Relaxed structures: CuGaSSe

Films of CuGaSSe with (11-20) faces were cut to different thicknesses. Each has the bulk's composition, and bare surfaces. Indices refer to the conventional cell of the ordered crystal (P3m1). The in-plane lattice was held at the bulk's, and all atoms relaxed.

The (11-20) surface of CuGaSSe (P3m1), 3.9 Å film, relaxed in PBE (GPAW):
8
Lattice="6.4121 0 0 0 6.82 0 0 0 14.9687" pbc="T T F"
Se 4.045 5.592 6.083
S 1.001 3.467 6.768
Ga 6.16 5.362 7.039
Cu 3.211 3.766 7.351
Cu 3.211 0.356 7.618
Ga 6.16 1.952 7.93
S 1.001 0.057 8.201
Se 4.045 2.182 8.885

The (11-20) surface of CuGaSSe (P3m1), 5.9 Å film, relaxed in PBE (GPAW):
12
Lattice="6.4121 0 0 0 6.82 0 0 0 16.9375" pbc="T T F"
Se 4.024 5.89 6.145
S 0.952 3.401 6.602
Ga 6.14 5.303 6.897
Cu 3.146 3.915 7.114
Se 4.018 2.134 8.469
Ga 0.007 2.268 8.469
Cu 3.366 6.421 8.469
S 0.922 6.721 8.469
Cu 3.146 3.915 9.823
Ga 6.14 5.303 10.041
S 0.952 3.401 10.336
Se 4.024 5.89 10.792

The (11-20) surface of CuGaSSe (P3m1), 7.9 Å film, relaxed in PBE (GPAW):
16
Lattice="6.4121 0 0 0 6.82 0 0 0 18.9062" pbc="T T F"
Se 4.023 5.864 5.99
S 0.983 3.47 6.773
Ga 6.024 5.304 7.014
Cu 3.203 4.003 7.213
Cu 3.301 6.579 8.224
S 0.907 6.744 8.431
Se 3.994 2.184 8.535
Ga 6.398 2.224 8.469
Se 3.994 5.594 10.372
Ga 6.398 5.634 10.437
S 0.907 3.334 10.476
Cu 3.301 3.169 10.682
Cu 3.203 0.593 11.693
Ga 6.024 1.894 11.892
S 0.983 0.06 12.134
Se 4.023 2.454 12.916
